Relaxed structures: Ag6GeSO8

In Ag6GeSO8, a fraction x of the Ge atoms was replaced by Sn. Every composition used one cell of 32 atoms with 2 of these sites, and the atoms and the lattice relaxed.

Ag12SnGeS2O16 (I-4m2), relaxed in PBEsol (VASP):
{"group": "I-4m2", "cell": {"a": 6.948, "c": 18.308}, "sites": [["Ag", "4e", 0, 0, 0.2714], ["Ag", "4f", 0, 0.5, 0.0215], ["Ag", "16j", 0.2116, 0.248, 0.3767], ["Ge", "2b", 0, 0, 0.5], ["O", "8i", 0, 0.1765, 0.9535], ["O", "8i", 0, 0.2125, 0.5539], ["O", "8i", 0, 0.2647, 0.1895], ["O", "8i", 0, 0.3245, 0.7971], ["S", "2a", 0, 0, 0], ["S", "2d", 0, 0.5, 0.75], ["Sn", "2c", 0, 0.5, 0.25]]}

Ag6SnSO8 (I41/amd), relaxed in PBEsol (VASP):
{"group": "I4_1/amd", "origin": 2, "cell": {"a": 7.002, "c": 18.403}, "sites": [["Ag", "8e", 0, 0.25, 0.1028], ["Ag", "16f", 0.2153, 0, 0], ["O", "16h", 0, 0.0154, 0.8154], ["O", "16h", 0, 0.0751, 0.4214], ["S", "4b", 0, 0.25, 0.375], ["Sn", "4a", 0, 0.25, 0.875]]}
